Computed properties of ZrNb3Si4 (Pmm2)

ZrNb3Si4 was modelled from ZrTi3Si4 (Pmm2; itself made from TiSi by substitution) by replacing Ti by Nb.

We optimised the atoms and lattice with plane-wave PBE in VASP, keeping the symmetry. For comparison we relaxed it with the machine-learned potential PET-OMAD-S.

Computing times, on virtual CPUs of a shared server
Method | k-points | One run
PBE (VASP) | 11×6×9 | 5.7 min on 1 CPU
MS2 (VASP) | 11×6×9 | 11 min on 4 CPUs
PET-OMAD-S | n/a | under 1 s on 1 CPU
One run is the wall time to compute the 8-atom cell from scratch, at fixed geometry with those k-points, plus any analysis of its bands, orbitals and charges, which differs between methods.

A machine-learned potential finds that this structure, once disturbed, distorts and gains at least 281 meV per atom. The density of states is a broadened average over interpolated bands, and can be 20% or more from the value at the Fermi level itself.

The crystal is orthorhombic (Pmm2). Its primitive cell in extended XYZ format, in Å:
8
Lattice="3.6264 0 0 0 7.6334 0 0 0 4.7515" pbc="T T T"
Si 0 5.779 2.735
Si 0 1.855 2.735
Si 1.813 1.889 0.307
Si 1.813 5.745 0.307
Nb 0 3.817 0.149
Nb 1.813 0 2.517
Nb 0 0 0.153
Zr 1.813 3.817 2.53

Method | Formation energy (eV/atom) | Volume per atom (Å³) | Bulk modulus (GPa) | Density of states at E_F (states/eV per atom)
PBE | −0.383 | 16.44 | n/a | 0.52
PET-OMAD-S | −0.468 | 16.24 | 151 | n/a

It has no band gap in PBE, and the states at the Fermi level are mainly Nb d.

At 0 K, PET-OMAD-S finds it unstable, with imaginary vibration in a supercell of 64 atoms (down to 61i cm⁻¹).